Relaxed structures: W2TiS6

In W2TiS6, every S atom was replaced by O, Se or Te. Each began in the structure of W2TiS6, and the atoms and the lattice relaxed within its symmetry.

W2TiS6 (P-6m2), unstable to distortion according to a learned potential, relaxed in r2SCAN+rVV10:
{"group": "P-6m2", "cell": {"a": 3.216, "c": 19.122}, "sites": [["S", "2g", 0, 0, 0.242], ["S", "2g", 0, 0, 0.4037], ["S", "2i", "2/3", "1/3", 0.0797], ["Ti", "1a", 0, 0, 0], ["W", "2i", "2/3", "1/3", 0.3229]]}

W2TiO6 (P-6m2), unstable to distortion according to a learned potential, relaxed in rVV10:
{"group": "P-6m2", "cell": {"a": 2.871, "c": 15.061}, "sites": [["O", "2g", 0, 0, 0.241], ["O", "2g", 0, 0, 0.4052], ["O", "2i", "2/3", "1/3", 0.0755], ["Ti", "1a", 0, 0, 0], ["W", "2i", "2/3", "1/3", 0.3229]]}

W2TiSe6 (P-6m2), relaxed in rVV10:
{"group": "P-6m2", "cell": {"a": 3.403, "c": 20.08}, "sites": [["Se", "2g", 0, 0, 0.2406], ["Se", "2g", 0, 0, 0.4077], ["Se", "2i", "2/3", "1/3", 0.0825], ["Ti", "1a", 0, 0, 0], ["W", "2i", "2/3", "1/3", 0.3241]]}

W2TiTe6 (P-6m2), relaxed in rVV10:
{"group": "P-6m2", "cell": {"a": 3.652, "c": 21.817}, "sites": [["Te", "2g", 0, 0, 0.2403], ["Te", "2g", 0, 0, 0.4062], ["Te", "2i", "2/3", "1/3", 0.0838], ["Ti", "1a", 0, 0, 0], ["W", "2i", "2/3", "1/3", 0.3232]]}

W2TiSe6 (P-6m2), held on the lattice of W2TiS6, relaxed in r2SCAN+rVV10:
{"group": "P-6m2", "cell": {"a": 3.217, "c": 19.119}, "sites": [["Se", "2g", 0, 0, 0.2358], ["Se", "2g", 0, 0, 0.4117], ["Se", "2i", "2/3", "1/3", 0.0864], ["Ti", "1a", 0, 0, 0], ["W", "2i", "2/3", "1/3", 0.3237]]}

W2TiSe6 (P-6m2), held on the lattice of W2TiS6, relaxed in rVV10:
{"group": "P-6m2", "cell": {"a": 3.258, "c": 19.003}, "sites": [["Se", "2g", 0, 0, 0.2342], ["Se", "2g", 0, 0, 0.4141], ["Se", "2i", "2/3", "1/3", 0.0879], ["Ti", "1a", 0, 0, 0], ["W", "2i", "2/3", "1/3", 0.3241]]}
